Relaxed structures: TiNbCo6

In TiNbCo6, one Nb atom in 6 was replaced by Sn or W. All runs used one cell of 48 atoms, in which the atoms and the lattice relaxed.

TiNbCo6 (P-6m2), relaxed in r2SCAN:
{"group": "P-6m2", "cell": {"a": 5.081, "c": 4.089}, "sites": [["Co", "3j", 0.0186, 0.5093, 0], ["Co", "3k", 0.1741, 0.3483, 0.5], ["Nb", "1f", "2/3", "1/3", 0.5], ["Ti", "1a", 0, 0, 0]]}

TiNbCo6 (P-6m2), relaxed in HSE06:
{"group": "P-6m2", "cell": {"a": 5.05, "c": 4.072}, "sites": [["Co", "3j", 0.0186, 0.5093, 0], ["Co", "3k", 0.1741, 0.3482, 0.5], ["Nb", "1f", "2/3", "1/3", 0.5], ["Ti", "1a", 0, 0, 0]]}

Sn substituting for Nb in TiNbCo6 (P-6m2), 1 in 6, relaxed in r2SCAN:
{"group": "P-62m", "cell": {"a": 8.824, "c": 8.178}, "sites": [["Co", "3f", 0, 0.507, 0], ["Co", "3g", 0, 0.5076, 0.5], ["Co", "6i", 0, 0.8239, 0.2521], ["Co", "6j", 0.1621, 0.8256, 0], ["Co", "6k", 0.1587, 0.8248, 0.5], ["Co", "12l", 0.1576, 0.667, 0.2498], ["Nb", "1b", 0, 0, 0.5], ["Nb", "2c", "1/3", "2/3", 0], ["Nb", "2d", "1/3", "2/3", 0.5], ["Sn", "1a", 0, 0, 0], ["Ti", "6i", 0, 0.3362, 0.2532]]}

Sn substituting for Nb in TiNbCo6 (P-6m2), 1 in 6, relaxed in PBEsol:
{"group": "P-62m", "cell": {"a": 8.794, "c": 8.137}, "sites": [["Co", "3f", 0, 0.5057, 0], ["Co", "3g", 0, 0.5077, 0.5], ["Co", "6i", 0, 0.8245, 0.2518], ["Co", "6j", 0.1647, 0.8283, 0], ["Co", "6k", 0.1591, 0.8253, 0.5], ["Co", "12l", 0.1579, 0.6673, 0.2487], ["Nb", "1b", 0, 0, 0.5], ["Nb", "2c", "1/3", "2/3", 0], ["Nb", "2d", "1/3", "2/3", 0.5], ["Sn", "1a", 0, 0, 0], ["Ti", "6i", 0, 0.3369, 0.2565]]}

Sn substituting for Nb in TiNbCo6 (P-6m2), 1 in 6, relaxed in HSE06:
{"group": "P-62m", "cell": {"a": 8.765, "c": 8.155}, "sites": [["Co", "3f", 0, 0.5074, 0], ["Co", "3g", 0, 0.5069, 0.5], ["Co", "6i", 0, 0.8231, 0.2529], ["Co", "6j", 0.1608, 0.8238, 0], ["Co", "6k", 0.1592, 0.8253, 0.5], ["Co", "12l", 0.1576, 0.6665, 0.2505], ["Nb", "1b", 0, 0, 0.5], ["Nb", "2c", "1/3", "2/3", 0], ["Nb", "2d", "1/3", "2/3", 0.5], ["Sn", "1a", 0, 0, 0], ["Ti", "6i", 0, 0.3351, 0.2507]]}

W substituting for Nb in TiNbCo6 (P-6m2), 1 in 6, relaxed in r2SCAN:
{"group": "P-62m", "cell": {"a": 8.789, "c": 8.169}, "sites": [["Co", "3f", 0, 0.5079, 0], ["Co", "3g", 0, 0.508, 0.5], ["Co", "6i", 0, 0.8267, 0.2477], ["Co", "6j", 0.1586, 0.8281, 0], ["Co", "6k", 0.1588, 0.8262, 0.5], ["Co", "12l", 0.1574, 0.6676, 0.2496], ["Nb", "1b", 0, 0, 0.5], ["Nb", "2c", "1/3", "2/3", 0], ["Nb", "2d", "1/3", "2/3", 0.5], ["Ti", "6i", 0, 0.3343, 0.2506], ["W", "1a", 0, 0, 0]]}

W substituting for Nb in TiNbCo6 (P-6m2), 1 in 6, relaxed in PBEsol:
{"group": "P-62m", "cell": {"a": 8.756, "c": 8.136}, "sites": [["Co", "3f", 0, 0.5073, 0], ["Co", "3g", 0, 0.5075, 0.5], ["Co", "6i", 0, 0.8269, 0.2478], ["Co", "6j", 0.1593, 0.8286, 0], ["Co", "6k", 0.1594, 0.8267, 0.5], ["Co", "12l", 0.1578, 0.6676, 0.2496], ["Nb", "1b", 0, 0, 0.5], ["Nb", "2c", "1/3", "2/3", 0], ["Nb", "2d", "1/3", "2/3", 0.5], ["Ti", "6i", 0, 0.3344, 0.2507], ["W", "1a", 0, 0, 0]]}

W substituting for Nb in TiNbCo6 (P-6m2), 1 in 6, relaxed in HSE06:
{"group": "P-62m", "cell": {"a": 8.731, "c": 8.14}, "sites": [["Co", "3f", 0, 0.5076, 0], ["Co", "3g", 0, 0.5073, 0.5], ["Co", "6i", 0, 0.827, 0.2464], ["Co", "6j", 0.1589, 0.828, 0], ["Co", "6k", 0.1593, 0.8266, 0.5], ["Co", "12l", 0.1579, 0.6676, 0.2482], ["Nb", "1b", 0, 0, 0.5], ["Nb", "2c", "1/3", "2/3", 0], ["Nb", "2d", "1/3", "2/3", 0.5], ["Ti", "6i", 0, 0.3343, 0.2511], ["W", "1a", 0, 0, 0]]}
